Relaxed structures: GeSi5

Films of GeSi5 with (11-20) faces were cut to different thicknesses. Hydrogen caps every broken bond. Indices refer to the conventional cell of the ordered crystal (P3m1). On the cubic axes of the simpler crystal in which Si and Ge aren't told apart, (11-20) is of the type {110}. The in-plane lattice was held at the bulk's, and all atoms relaxed.

The (11-20) surface of GeSi5 (P3m1), 3.9 Å film, hydrogen-capped, relaxed in PBEsol (Quantum ESPRESSO):
24
Lattice="6.697 0 0 0 9.464 0 0 0 17.4701" pbc="T T F"
H 1.88 8.393 6.528
H 2.637 1.861 6.579
H 6.267 2.11 6.558
H 0.428 5.001 6.562
H 4.053 5.219 6.573
H 4.858 8.194 6.553
Si 5.564 1.583 7.783
Si 3.357 2.37 7.801
Si 3.337 4.712 7.799
Si 1.135 5.506 7.793
Ge 1.12 7.887 7.777
Si 5.588 8.71 7.765
Si 2.215 1.583 9.687
Si 0.009 2.37 9.669
Si 6.686 4.712 9.671
Si 4.484 5.506 9.678
Ge 4.469 7.887 9.693
Si 2.24 8.71 9.705
H 5.985 1.861 10.891
H 2.918 2.11 10.912
H 3.776 5.001 10.908
H 0.705 5.219 10.897
H 1.509 8.194 10.917
H 5.229 8.393 10.942

The (11-20) surface of GeSi5 (P3m1), 5.8 Å film, hydrogen-capped, relaxed in PBEsol (Quantum ESPRESSO):
30
Lattice="6.697 0 0 0 9.464 0 0 0 19.4041" pbc="T T F"
H 4.847 8.211 6.543
H 1.879 8.373 6.512
H 2.65 1.866 6.575
H 6.276 2.122 6.575
H 0.425 4.981 6.574
H 4.045 5.225 6.575
Si 5.57 1.588 7.796
Si 3.36 2.373 7.806
Si 3.339 4.716 7.806
Si 1.129 5.495 7.804
Ge 1.113 7.879 7.765
Si 5.586 8.714 7.756
Si 2.228 1.584 9.702
Si 0.004 2.362 9.702
Si 6.691 4.716 9.702
Si 4.472 5.502 9.702
Ge 4.477 7.9 9.702
Si 2.229 8.702 9.702
Si 5.57 1.588 11.608
Si 3.36 2.373 11.599
Si 3.339 4.716 11.598
Si 1.129 5.495 11.6
Ge 1.113 7.879 11.639
Si 5.586 8.714 11.648
H 2.65 1.866 12.829
H 6.276 2.122 12.83
H 0.425 4.981 12.83
H 4.045 5.225 12.829
H 4.847 8.211 12.861
H 1.879 8.373 12.892

The (11-20) surface of GeSi5 (P3m1), 7.7 Å film, hydrogen-capped, relaxed in PBEsol (Quantum ESPRESSO):
36
Lattice="6.697 0 0 0 9.464 0 0 0 21.3382" pbc="T T F"
H 4.846 8.224 6.531
H 1.88 8.365 6.502
H 2.651 1.859 6.582
H 6.277 2.128 6.582
H 0.423 4.973 6.581
H 4.046 5.229 6.583
Si 5.586 8.716 7.749
Si 5.572 1.59 7.802
Si 3.361 2.373 7.81
Si 3.337 4.714 7.811
Si 1.128 5.494 7.809
Ge 1.112 7.877 7.757
Si 2.23 1.586 9.711
Si 0.003 2.364 9.713
Si 6.693 4.719 9.713
Si 4.468 5.496 9.712
Ge 4.473 7.894 9.693
Si 2.229 8.704 9.693
Si 5.579 1.586 11.627
Si 3.352 2.364 11.625
Si 3.345 4.719 11.625
Si 1.12 5.496 11.626
Ge 1.124 7.894 11.645
Si 5.577 8.704 11.645
Si 2.223 1.59 13.536
Si 0.013 2.373 13.528
Si 6.686 4.714 13.527
Si 4.476 5.494 13.529
Ge 4.46 7.877 13.581
Si 2.238 8.716 13.59
H 5.999 1.859 14.756
H 2.929 2.128 14.757
H 3.771 4.973 14.757
H 0.698 5.229 14.755
H 1.498 8.224 14.808
H 5.228 8.365 14.836
